Orthorhombic Ti3WO8 from first principles

Ti3WO8 was modelled from TiO2 (P42/mnm) by replacing 25% of the Ti by Hf in an ordered pattern, then replacing Hf by W.

We optimised the atoms and lattice with plane-wave r2SCAN in our DFT code, keeping the symmetry. For comparison we relaxed it with the hybrid HSE06 (our DFT code) and PBEsol (our DFT code).

Computing times, on virtual CPUs of a shared AMD EPYC server
Method | k-points | One run
r2SCAN (our DFT code) | 8×8×8 | 3.3 min on 1 CPU
r2SCAN (VASP) | 8×8×8 | not given
PBEsol (our DFT code) | 8×8×8 | 1.8 min on 1 CPU
mBEEF (VASP) | 8×8×8 | not given
r2SCAN (our DFT code, second run) | 8×8×8 | 1.8 min on 1 CPU
HSE06 (our DFT code) | 8×8×8 | 83 s on 16 CPUs
One run is the wall time to compute the 12-atom cell from scratch, at fixed geometry with those k-points, plus any analysis of its bands, orbitals and charges, which differs between methods.

r2SCAN tends to overstate a metal's moments. HSE06 tends to make a metal's bands too wide and its moments too large, so a GGA is often nearer to measurement. The density of states is a broadened average over interpolated bands, and can be 20% or more from the value at the Fermi level itself. The spins were started parallel, and another order may lie lower.

{"space_group": "Immm (No. 71)", "abc_angstrom": [5.927, 6.528, 6.626], "angles": [90, 90, 90], "sites": [["O", "4g", 0, 0.3007, 0], ["O", "4h", 0, 0.1963, 0.5], ["O", "8m", 0.2486, 0, 0.198], ["W", "2a", 0, 0, 0], ["Ti", "2b", 0.5, 0, 0], ["Ti", "4f", 0.2456, 0, 0.5]]}

Property | Method and value
Formation energy (eV/atom) | r2SCAN gives −2.980, HSE06 gives −2.816
Spin moment per atom (μB) | r2SCAN gives 0.16, HSE06 gives 0.17, PBEsol gives 0.04
Volume per atom (Å³) | r2SCAN gives 10.68, HSE06 gives 10.58
Density of states within 0.4 eV of E_F (states/eV per atom) | r2SCAN gives 0.39, HSE06 gives 0.12, PBEsol gives 0.52

It has no band gap in r2SCAN, and the states at the Fermi level are mainly Ti d and W d. It has none in HSE06 either.

At 0 K, PBEsol finds no imaginary vibration at the zone centre, though the machine-learned potential PET-OMat-S finds it unstable against strain.